Relaxed structures: Si2N2O

One point defect at a time was put into Si2N2O: N vacancy; Cu interstitial; Li interstitial. The perfect cell has 30 atoms. Its lattice was held, and the atoms relaxed.

A neutral Cu interstitial in Si2N2O (Cmc21), 30-atom cell, spin-polarized, relaxed in PBEsol (VASP):
31
Lattice="4.4654 4.8677 -2.7604 -4.4654 4.8677 -2.7604 0 4.8677 5.5209" pbc="T T T"
N -2.492 6.762 -3.432
N 2.492 6.762 -3.432
N -2.521 4.31 -2.078
N 2.521 4.31 -2.078
Si -2.893 5.989 -1.924
Si 2.893 5.989 -1.924
O 0 8.655 -1.204
O 0 13.439 -1.181
O 0 3.862 -1.132
Si -1.583 3.577 -0.824
Si 1.583 3.577 -0.824
Si -1.571 8.407 -0.832
Si 1.571 8.407 -0.832
N -1.978 6.74 -0.68
N 1.978 6.74 -0.68
N -1.949 4.312 0.699
N 1.949 4.312 0.699
N -1.902 9.146 0.704
N 1.902 9.146 0.704
Si -1.583 5.989 0.835
Si 1.583 5.989 0.835
Si -1.58 10.841 0.829
Si 1.58 10.841 0.829
O 0 6.334 1.037
O 0 1.387 1.171
O 0 11.11 1.162
Si -2.874 8.408 1.929
Si 2.874 8.408 1.929
N -2.521 6.731 2.077
N 2.521 6.731 2.077
Cu 0 5.966 3.596

A neutral Li interstitial in Si2N2O (Cmc21), 30-atom cell, relaxed in PBEsol (VASP):
31
Lattice="4.4654 4.8677 -2.7604 -4.4654 4.8677 -2.7604 0 4.8677 5.5209" pbc="T T T"
N -2.629 6.702 -3.515
N 2.629 6.702 -3.515
N -2.509 4.303 -2.09
N 2.509 4.303 -2.09
Si -2.89 5.983 -1.922
Si 2.89 5.983 -1.922
O 0 3.838 -1.168
O 0 8.73 -1.159
Si -1.577 3.56 -0.844
Si 1.577 3.56 -0.844
Si -1.564 8.414 -0.839
Si 1.564 8.414 -0.839
N -1.896 6.725 -0.703
N 1.896 6.725 -0.703
N -1.981 4.296 0.663
N 1.981 4.296 0.663
N -1.978 9.186 0.662
N 1.978 9.186 0.662
Si -1.582 5.98 0.846
Si 1.582 5.98 0.846
Si -1.541 10.852 0.832
Si 1.541 10.852 0.832
O 0 1.361 1.213
O 0 11.088 1.327
O 0 6.145 1.41
Si -2.9 8.429 1.918
Si 2.9 8.429 1.918
N -2.625 6.732 2.045
N 2.625 6.732 2.045
Li 0 5.937 3.528
O 0 4.016 4.319
